Relaxed structures: YHSe2

One point defect at a time was put into a sheet of YHSe2: Se vacancy (3-fold site); Se vacancy (4-fold site); Y vacancy. The perfect cell has 32 atoms. Its lattice was held, and the atoms relaxed.

A sheet of YHSe2, relaxed in r2SCAN:
32
Lattice="8.3516 5.6346 0 -8.3516 5.6346 0 0 0 19.3923" pbc="T T F"
H -5.22 5.498 6.337
H -1.044 5.498 6.337
H 3.132 5.498 6.337
H 7.308 5.498 6.337
Se -5.22 4.049 6.573
Se -1.044 4.049 6.573
Se 3.132 4.049 6.573
Se -1.044 9.683 6.573
Y -3.132 4.201 8.558
Y 1.044 4.201 8.558
Y 5.22 4.201 8.558
Y 1.044 9.836 8.558
Se 1.044 1.384 8.803
Se -3.132 7.019 8.803
Se 1.044 7.019 8.803
Se 5.22 7.019 8.803
Se -5.22 4.202 10.589
Se -1.044 4.202 10.589
Se 3.132 4.202 10.589
Se -1.044 9.837 10.589
Y -1.044 1.385 10.834
Y -5.22 7.02 10.834
Y -1.044 7.02 10.834
Y 3.132 7.02 10.834
Se 1.044 1.538 12.819
Se -3.132 7.172 12.819
Se 1.044 7.172 12.819
Se 5.22 7.172 12.819
H -7.308 5.723 13.055
H -3.132 5.723 13.055
H 1.044 5.723 13.055
H 5.22 5.723 13.055

A sheet of YHSe2, relaxed in PBEsol:
32
Lattice="8.2191 5.5852 0 -8.2191 5.5852 0 0 0 19.3923" pbc="T T F"
H -5.137 5.461 6.426
H -1.027 5.461 6.426
H 3.082 5.461 6.426
H 7.192 5.461 6.426
Se -5.137 3.99 6.614
Se -1.027 3.99 6.614
Se 3.082 3.99 6.614
Se -1.027 9.575 6.614
Y -3.082 4.164 8.592
Y 1.027 4.164 8.592
Y 5.137 4.164 8.592
Y 1.027 9.749 8.592
Se 1.027 1.371 8.774
Se -3.082 6.957 8.774
Se 1.027 6.957 8.774
Se 5.137 6.957 8.774
Se -5.137 4.166 10.618
Se -1.027 4.166 10.618
Se 3.082 4.166 10.618
Se -1.027 9.751 10.618
Y -1.027 1.374 10.801
Y -5.137 6.959 10.801
Y -1.027 6.959 10.801
Y 3.082 6.959 10.801
Se 1.027 1.548 12.778
Se -3.082 7.133 12.778
Se 1.027 7.133 12.778
Se 5.137 7.133 12.778
H -7.192 5.662 12.967
H -3.082 5.662 12.967
H 1.027 5.662 12.967
H 5.137 5.662 12.967

A sheet of YHSe2, relaxed in r2SCAN+D3(BJ)-ATM:
32
Lattice="8.3108 5.6156 0 -8.3108 5.6156 0 0 0 19.3923" pbc="T T F"
H -5.194 5.488 6.354
H -1.039 5.488 6.354
H 3.117 5.488 6.354
H 7.272 5.488 6.354
Se -5.194 4.037 6.576
Se -1.039 4.037 6.576
Se 3.117 4.037 6.576
Se -1.039 9.652 6.576
Y -3.117 4.187 8.562
Y 1.039 4.187 8.562
Y 5.194 4.187 8.562
Y 1.039 9.803 8.562
Se 1.039 1.379 8.796
Se -3.117 6.995 8.796
Se 1.039 6.995 8.796
Se 5.194 6.995 8.796
Se -5.194 4.188 10.596
Se -1.039 4.188 10.596
Se 3.117 4.188 10.596
Se -1.039 9.804 10.596
Y -1.039 1.381 10.83
Y -5.194 6.996 10.83
Y -1.039 6.996 10.83
Y 3.117 6.996 10.83
Se 1.039 1.531 12.817
Se -3.117 7.147 12.817
Se 1.039 7.147 12.817
Se 5.194 7.147 12.817
H -7.272 5.695 13.038
H -3.117 5.695 13.038
H 1.039 5.695 13.038
H 5.194 5.695 13.038

A sheet of YHSe2, relaxed in HSE06:
32
Lattice="8.3411 5.6312 0 -8.3411 5.6312 0 0 0 19.3923" pbc="T T F"
H -5.213 5.489 6.321
H -1.043 5.489 6.321
H 3.128 5.489 6.321
H 7.298 5.489 6.321
Se -5.213 4.04 6.566
Se -1.043 4.04 6.566
Se 3.128 4.04 6.566
Se -1.043 9.671 6.566
Y -3.128 4.199 8.553
Y 1.043 4.199 8.553
Y 5.213 4.199 8.553
Y 1.043 9.831 8.553
Se 1.043 1.384 8.817
Se -3.128 7.015 8.817
Se 1.043 7.015 8.817
Se 5.213 7.015 8.817
Se -5.213 4.199 10.575
Se -1.043 4.199 10.575
Se 3.128 4.199 10.575
Se -1.043 9.831 10.575
Y -1.043 1.384 10.839
Y -5.213 7.015 10.839
Y -1.043 7.015 10.839
Y 3.128 7.015 10.839
Se 1.043 1.543 12.826
Se -3.128 7.174 12.826
Se 1.043 7.174 12.826
Se 5.213 7.174 12.826
H -7.298 5.726 13.071
H -3.128 5.726 13.071
H 1.043 5.726 13.071
H 5.213 5.726 13.071

A neutral Se vacancy (3-fold site) in a sheet of YHSe2, 32-atom cell, relaxed in r2SCAN:
31
Lattice="8.3516 5.6346 0 -8.3516 5.6346 0 0 0 19.3923" pbc="T T F"
H -5.22 5.575 6.328
H -0.942 5.551 6.312
H 7.206 5.551 6.312
Se -5.22 4.118 6.515
Se -0.909 4.102 6.546
Se -1.179 9.736 6.546
H 3.132 4.24 7.607
Y -3.099 4.236 8.486
Y 1.011 9.871 8.486
Y 1.176 4.242 8.551
Y 5.088 4.242 8.551
Se 1.06 1.424 8.747
Se -3.148 7.058 8.747
Se 1.067 7.058 8.753
Se 5.197 7.058 8.753
Se -5.22 4.241 10.499
Se -1.004 4.242 10.518
Se -1.084 9.877 10.518
Se 3.132 4.239 10.701
Y -1.044 1.425 10.766
Y -5.22 7.038 10.81
Y -1.044 7.059 10.766
Y 3.132 7.076 10.816
Se 1.029 1.517 12.773
Se -3.117 7.151 12.773
Se 1.024 7.268 12.769
Se 5.239 7.268 12.769
H -7.345 5.695 12.966
H -3.094 5.695 12.966
H 1.027 5.824 13.038
H 5.236 5.824 13.038

A neutral Se vacancy (3-fold site) in a sheet of YHSe2, 32-atom cell, relaxed in PBEsol:
31
Lattice="8.2191 5.5852 0 -8.2191 5.5852 0 0 0 19.3923" pbc="T T F"
H -0.932 5.519 6.413
H 7.096 5.519 6.413
H -5.137 5.557 6.45
Se -0.902 4.047 6.59
Se -5.137 4.078 6.559
Se -1.153 9.632 6.59
H 3.082 4.204 7.649
Y -3.052 4.196 8.523
Y 0.997 9.781 8.523
Y 1.145 4.202 8.585
Y 5.019 4.202 8.585
Se 1.042 1.41 8.722
Se -3.097 6.995 8.722
Se 1.048 6.994 8.727
Se 5.117 6.994 8.727
Se -5.137 4.203 10.531
Se -0.987 4.205 10.552
Se -1.067 9.79 10.552
Y -1.028 1.411 10.737
Se 3.082 4.201 10.722
Y -1.027 6.996 10.737
Y -5.137 6.98 10.777
Y 3.082 7.009 10.782
Se 1.013 1.521 12.735
Se -3.068 7.106 12.735
Se 1.01 7.223 12.729
Se 5.155 7.223 12.729
H -7.228 5.629 12.871
H -3.046 5.629 12.871
H 1.014 5.756 12.947
H 5.15 5.756 12.947

A neutral Se vacancy (3-fold site) in a sheet of YHSe2, 32-atom cell, relaxed in r2SCAN+D3(BJ)-ATM:
31
Lattice="8.3108 5.6156 0 -8.3108 5.6156 0 0 0 19.3923" pbc="T T F"
H -0.942 5.538 6.326
H 7.175 5.538 6.326
H -5.194 5.569 6.35
Se -5.194 4.11 6.519
Se -0.906 4.087 6.549
Se -1.172 9.702 6.549
H 3.117 4.226 7.607
Y -3.083 4.222 8.49
Y 1.006 9.837 8.49
Y 1.168 4.227 8.552
Y 5.065 4.227 8.552
Se 1.054 1.419 8.742
Se -3.132 7.034 8.742
Se 1.061 7.034 8.748
Se 5.172 7.034 8.748
Se -5.194 4.227 10.506
Se -0.998 4.229 10.525
Se -1.08 9.844 10.525
Se 3.117 4.225 10.705
Y -1.039 1.421 10.764
Y -5.194 7.016 10.806
Y -1.039 7.036 10.764
Y 3.117 7.052 10.812
Se 1.024 1.505 12.772
Se -3.102 7.121 12.772
Se 1.02 7.25 12.766
Se 5.213 7.25 12.766
H -7.308 5.663 12.948
H -3.081 5.663 12.948
H 1.02 5.805 13.03
H 5.213 5.805 13.03

A neutral Se vacancy (3-fold site) in a sheet of YHSe2, 32-atom cell, relaxed in HSE06:
31
Lattice="8.3411 5.6312 0 -8.3411 5.6312 0 0 0 19.3923" pbc="T T F"
H -0.928 5.541 6.294
H 7.184 5.541 6.294
H -5.213 5.569 6.314
Se -5.213 4.112 6.506
Se -0.903 4.093 6.54
Se -1.182 9.724 6.54
H 3.128 4.239 7.603
Y -3.094 4.234 8.479
Y 1.177 4.239 8.549
Y 5.079 4.239 8.549
Y 1.009 9.865 8.479
Se 1.06 1.422 8.76
Se -3.145 7.054 8.76
Se 1.066 7.054 8.766
Se 5.19 7.054 8.766
Se -5.213 4.238 10.482
Se -1.003 4.239 10.503
Se -1.083 9.87 10.503
Se 3.128 4.236 10.693
Y -1.042 1.423 10.77
Y -5.213 7.032 10.814
Y -1.043 7.054 10.77
Y 3.128 7.072 10.82
Se 1.027 1.52 12.779
Se -3.113 7.151 12.779
Se 1.023 7.271 12.774
Se 5.233 7.271 12.774
H -7.336 5.696 12.98
H -3.091 5.696 12.98
H 1.027 5.828 13.054
H 5.228 5.828 13.054

A neutral Se vacancy (4-fold site) in a sheet of YHSe2, 32-atom cell, spin-polarized, relaxed in r2SCAN:
31
Lattice="8.3516 5.6346 0 -8.3516 5.6346 0 0 0 19.3923" pbc="T T F"
H -5.22 5.482 6.346
H 3.132 5.498 6.335
H -1.016 5.479 6.353
H 7.279 5.479 6.353
Se -5.22 4.034 6.591
Se -1.025 4.033 6.607
Se 3.132 4.048 6.573
Se -1.063 9.667 6.607
Y -3.134 4.195 8.577
Y 1.073 4.195 8.571
Y 5.191 4.195 8.571
Y 1.046 9.829 8.577
Se 1.036 1.383 8.805
Se -3.124 7.018 8.805
Se 1.048 7.004 8.822
Se 5.215 7.004 8.822
Se -5.22 4.207 10.617
Se -1.035 4.192 10.608
Se -1.053 9.826 10.608
Y -1.047 1.372 10.833
Y -5.22 7.043 10.785
Y -1.041 7.006 10.833
Y 3.132 7.014 10.82
Se 1.065 1.801 12.761
H 1.115 5.468 12.825
H 5.149 5.468 12.825
Se 1.063 6.938 12.825
Se 5.201 6.938 12.825
Se -3.153 7.436 12.761
H -7.139 6.042 13.206
H -3.3 6.042 13.206

A neutral Se vacancy (4-fold site) in a sheet of YHSe2, 32-atom cell, spin-polarized, relaxed in PBEsol:
31
Lattice="8.2191 5.5852 0 -8.2191 5.5852 0 0 0 19.3923" pbc="T T F"
H -5.137 5.43 6.424
H -1.024 5.42 6.387
H 7.189 5.42 6.387
H 3.082 5.457 6.423
Se -1.067 3.959 6.638
Se -0.988 9.544 6.638
Se -5.137 3.966 6.662
Se 3.082 3.996 6.676
Y 0.963 4.15 8.574
Y 5.201 4.15 8.574
Y -3.11 4.153 8.653
Y 1.055 9.739 8.653
Se 1.046 1.374 8.776
Se 1.067 6.925 8.804
Se 5.098 6.925 8.804
Se -3.1 6.959 8.776
Y -1.031 1.357 10.746
Se -5.137 4.179 10.718
Se -1.025 4.151 10.679
Y -1.024 6.942 10.746
Se -1.03 9.736 10.679
Y -5.137 6.945 10.796
Y 3.082 7.02 10.847
Se 1.033 1.859 12.692
H 1.11 5.386 12.69
H 5.054 5.386 12.69
Se -3.088 7.444 12.692
Se 1.02 6.867 12.785
Se 5.145 6.867 12.785
H -6.923 6.046 13.129
H -3.351 6.046 13.129

A neutral Se vacancy (4-fold site) in a sheet of YHSe2, 32-atom cell, spin-polarized, relaxed in r2SCAN+D3(BJ)-ATM:
31
Lattice="8.3108 5.6156 0 -8.3108 5.6156 0 0 0 19.3923" pbc="T T F"
H 3.117 5.489 6.349
H -5.194 5.47 6.364
H -1.011 5.466 6.368
H 7.244 5.466 6.368
Se -5.194 4.02 6.595
Se -1.02 4.018 6.613
Se 3.117 4.037 6.572
Se -1.057 9.634 6.613
Y -3.12 4.179 8.583
Y 1.071 4.18 8.575
Y 5.162 4.18 8.575
Y 1.042 9.795 8.583
Se 1.031 1.377 8.797
Se -3.109 6.993 8.797
Se 1.045 6.979 8.816
Se 5.188 6.979 8.816
Se -5.194 4.193 10.627
Se -1.03 4.177 10.614
Se -1.048 9.792 10.614
Y -1.042 1.367 10.828
Y -5.194 7.026 10.78
Y -1.036 6.982 10.828
Y 3.117 6.983 10.819
Se 1.06 1.805 12.755
H 1.11 5.437 12.813
H 5.123 5.437 12.813
Se 1.057 6.907 12.823
Se 5.176 6.907 12.823
Se -3.138 7.421 12.755
H -7.096 6.024 13.189
H -3.293 6.024 13.189

A neutral Y vacancy in a sheet of YHSe2, 32-atom cell, spin-polarized, relaxed in r2SCAN:
31
Lattice="8.3516 5.6346 0 -8.3516 5.6346 0 0 0 19.3923" pbc="T T F"
H -5.23 5.532 6.267
H 7.318 5.532 6.267
Se -5.248 4.069 6.406
Se -1.016 9.704 6.406
Se -0.682 4.032 7.449
Se 2.77 4.032 7.449
H -0.441 5.491 7.416
H 2.529 5.491 7.416
Y -3.337 4.201 8.491
Y 5.425 4.201 8.491
Y 1.044 9.821 8.487
Se -3.134 7.012 8.657
Se 5.222 7.012 8.657
Se 1.044 7.103 8.727
Se 1.044 1.253 8.754
Se -0.929 4.176 10.078
Se 3.017 4.176 10.078
Se -5.212 4.175 10.593
Se -1.052 9.81 10.593
Y -0.997 1.361 10.658
Y -5.267 6.996 10.658
Y -1.001 6.995 10.66
Y 3.088 6.995 10.66
Se 1.044 2.039 12.6
Se -3.126 7.128 12.642
Se 5.214 7.128 12.642
H 1.044 5.314 12.674
Se 1.044 6.782 12.702
H -3.175 5.683 12.898
H 5.263 5.683 12.898
H 1.044 0.773 13.345

A neutral Y vacancy in a sheet of YHSe2, 32-atom cell, spin-polarized, relaxed in PBEsol:
31
Lattice="8.2191 5.5852 0 -8.2191 5.5852 0 0 0 19.3923" pbc="T T F"
H -5.12 5.491 6.364
H 7.174 5.491 6.364
Se -5.17 4.01 6.452
Se -0.995 9.595 6.452
Se -0.651 3.99 7.469
Se 2.706 3.99 7.469
H -0.312 5.46 7.522
H 2.367 5.46 7.522
Y -3.28 4.163 8.52
Y 5.335 4.163 8.52
Y 1.027 9.735 8.523
Se -3.089 6.948 8.644
Se 5.143 6.948 8.644
Se 1.027 1.247 8.737
Se 1.027 7.016 8.682
Se -0.869 4.127 10.059
Se 2.924 4.127 10.059
Y -0.988 1.347 10.639
Se -5.132 4.124 10.622
Y -5.177 6.932 10.639
Y -0.992 6.916 10.635
Y 3.046 6.916 10.635
Se -1.033 9.709 10.622
Se 1.027 2.243 12.491
H 1.027 5.128 12.526
Se -3.077 7.047 12.621
Se 5.132 7.047 12.621
Se 1.027 6.61 12.654
H -3.125 5.575 12.794
H 5.18 5.575 12.794
H 1.027 1.091 13.429

A neutral Y vacancy in a sheet of YHSe2, 32-atom cell, spin-polarized, relaxed in r2SCAN+D3(BJ)-ATM:
31
Lattice="8.3108 5.6156 0 -8.3108 5.6156 0 0 0 19.3923" pbc="T T F"
H -5.204 5.519 6.284
H 7.281 5.519 6.284
Se -5.222 4.056 6.414
Se -1.011 9.671 6.414
Se -0.677 4.017 7.446
Se 2.754 4.017 7.446
H -0.429 5.475 7.418
H 2.507 5.475 7.418
Y -3.321 4.187 8.499
Y 5.399 4.187 8.499
Y 1.039 9.788 8.494
Se 1.039 1.253 8.748
Se -3.118 6.988 8.656
Se 5.196 6.988 8.656
Se 1.039 7.074 8.723
Se -0.912 4.162 10.072
Se 2.99 4.162 10.072
Se -5.188 4.16 10.605
Se -1.045 9.776 10.605
Y -0.992 1.359 10.656
Y -5.241 6.975 10.656
Y -0.996 6.968 10.659
Y 3.074 6.968 10.659
Se 1.039 2.066 12.589
H 1.039 5.262 12.645
Se -3.111 7.102 12.643
Se 5.189 7.102 12.643
Se 1.039 6.73 12.7
H -3.155 5.655 12.884
H 5.233 5.655 12.884
H 1.039 0.811 13.353

A neutral Y vacancy in a sheet of YHSe2, 32-atom cell, spin-polarized, relaxed in HSE06:
31
Lattice="8.3411 5.6312 0 -8.3411 5.6312 0 0 0 19.3923" pbc="T T F"
H -5.222 5.526 6.254
H 7.307 5.526 6.254
Se -5.243 4.063 6.399
Se -1.012 9.694 6.399
H -0.436 5.484 7.426
H 2.521 5.484 7.426
Se -0.667 4.024 7.462
Se 2.752 4.024 7.462
Y -3.331 4.196 8.482
Y 5.416 4.196 8.482
Y 1.043 9.815 8.487
Se -3.129 7.005 8.664
Se 5.214 7.005 8.664
Se 1.043 7.099 8.732
Se 1.043 1.252 8.761
Se -0.922 4.17 10.052
Se 3.008 4.17 10.052
Se -5.199 4.17 10.58
Se -1.057 9.801 10.58
Y -0.997 1.358 10.66
Y -5.259 6.989 10.66
Y -0.999 6.987 10.66
Y 3.085 6.987 10.66
Se 1.043 2.036 12.601
Se -3.121 7.134 12.644
Se 5.207 7.134 12.644
H 1.043 5.324 12.7
Se 1.043 6.794 12.705
H -3.177 5.691 12.912
H 5.262 5.691 12.912
H 1.043 0.769 13.345
